Computed properties of Ca2Sn2SiP (P4mm)

Ca2Sn2SiP was built from Ca2Sn2AsP (P4mm) by replacing As by Si.

How was it computed?
Structure relaxed by r2SCAN in our DFT code. Relaxed separately: PBEsol (our DFT code).

Computing times, on virtual CPUs of a shared AMD EPYC server
Method | k-points | One run
r2SCAN (our DFT code) | 10×10×5 | 72 s on 1 CPU
PBEsol (our DFT code) | 10×10×5 | 51 s on 1 CPU
LAK (VASP) | 10×10×5 | not given
mBEEF (VASP) | 10×10×5 | not given
HSE03 (our DFT code) | 8×8×4 | 68 s on 4 CPUs
HSE06 (our DFT code) | 8×8×4 | 68 s on 4 CPUs
One run is the wall time to compute the 6-atom cell from scratch, at fixed geometry with those k-points, plus any analysis of its bands, orbitals and charges, which differs between methods.

The formation energy's elemental references include orthorhombic P. The plasma energy is the unscreened one, from the bands' slopes on the Fermi surface, which was sampled on a fine grid of its own, and not on the k-mesh. It is not the plasmon's energy, which is shifted by transitions between bands. Among metals that have been measured, Drude fits to optical data mostly come within 10% of such values for simple and noble metals. They are up to about 40% lower for transition metals and their compounds, and lower still for strongly correlated ones. The mean over directions is a root mean square, and can be far from the value in any one direction: here the values in the basal plane and along c differ by a factor of up to 1.7. The product ρλ of resistivity and mean free path follows from the Fermi surface alone, which was sampled on a fine grid of its own, and not on the k-mesh. It assumes one mean free path λ for all electrons, and gives neither ρ nor λ by itself. The smaller it is, the less resistivity a thin film's or wire's surfaces add. As a guide to real films it is rough: among metals that have been measured, fits to resistivity against thickness match it for some, and are larger for most, at times tenfold. The mean over directions is a harmonic one, and can be far from the value in any one direction: here the values in the basal plane and along c differ by a factor of up to 2.8.

Where are the atoms?
The crystal is tetragonal (P4mm). Its primitive cell in fractional coordinates:
a, b, c = 4.227, 4.227, 8.922 Å; α, β, γ = 90°, 90°, 90°
P 0.5 0.5 0.9964
Ca 0 0 0.9955
Ca 0.5 0.5 0.3222
Si 0 0 0.3337
Sn 0 0 0.6118
Sn 0.5 0.5 0.7206

What is known of its stability?
At 0 K, PBEsol finds an imaginary vibration in a supercell of 432 atoms, which may only come from too few k-points.

What does the calculation predict?
Method | Formation energy (eV/atom) | Volume per atom (Å³) | Drude plasma energy (mean over directions), in eV | Resistivity times mean free path, ρλ (mean over directions), in 10⁻¹⁶ Ω m²
r2SCAN | −0.512 | 26.57 | 3.51 | 25.6
PBEsol | −0.475 | 25.58 | 3.61 | 23.6

It has no band gap in r2SCAN. It has none in HSE03 or HSE06 either.